Computed properties of Ca2H2ClBr (P4mm)

The starting structure is that of SrHBr (P4/nmm), with half of the Br replaced by Cl and Sr replaced by Ca in one ordered arrangement.

Method
Structure relaxed by PBE+D3(BJ) in the program VASP. Also run on that structure: G0W0@PBE (ABINIT). Relaxed separately: the machine-learned potential PET-MAD-S 1.6+D3(BJ) and r2SCAN+D3(BJ) (GPAW).

The G0W0@PBE gap is rough, as its k-mesh is coarse. The formation energy's elemental references include the Br2 molecule.

Properties
Property | PBE+D3(BJ) | G0W0@PBE | PET-MAD-S 1.6+D3(BJ) | r2SCAN+D3(BJ)
Band gap (eV) | 3.99 | 6.30 | n/a | 4.44
Formation energy (eV/atom) | −1.579 | n/a | −1.724 | −1.729
Volume per atom (Å³) | 17.53 | n/a | 17.86 | 17.66
Mean static permittivity | 9.4 | n/a | n/a | n/a
Bulk modulus (GPa) | 37 | n/a | 35 | 40
Harmonic-mean electron mass (m_e) | 0.677 | n/a | n/a | 0.676
Mean electronic permittivity | 3.99 | n/a | n/a | n/a
Shear modulus (GPa) | 25 | n/a | 24 | 26
Highest TO phonon at Γ (cm⁻¹) | 1030 | n/a | 1039 | 1055

In PBE+D3(BJ) the gap is direct; the valence edge is mainly Br p and Cl p; the conduction edge is mainly Ca d.

Stability
At 0 K, PBE+D3(BJ) finds no imaginary vibration at the zone centre.

Structure
The crystal is tetragonal, P4mm (No. 99), with a = 3.807 Å, c = 7.259 Å. Its sites are H 2c (0, 1/2, 0.003); Cl 1b (1/2, 1/2, 0.326); Ca 1b (1/2, 1/2, 0.832), 1a (0, 0, 0.187); Br 1a (0, 0, 0.648).

Computing times, on virtual CPUs of a shared server
Method | k-points | One run
PBE+D3(BJ) (VASP) | 7×7×3 | not given
r2SCAN+D3(BJ) (GPAW) | 7×7×3 | 68 s on 2 CPUs
HSE06 (Quantum ESPRESSO) | 4×4×2 | not given
G0W0@PBE (ABINIT) | 3×3×2 | not given
PET-MAD-S 1.6+D3(BJ) | n/a | under 1 s on 1 CPU
One run is the wall time to compute the 6-atom cell from scratch, at fixed geometry with those k-points, plus any analysis of its bands, orbitals and charges, which differs between methods.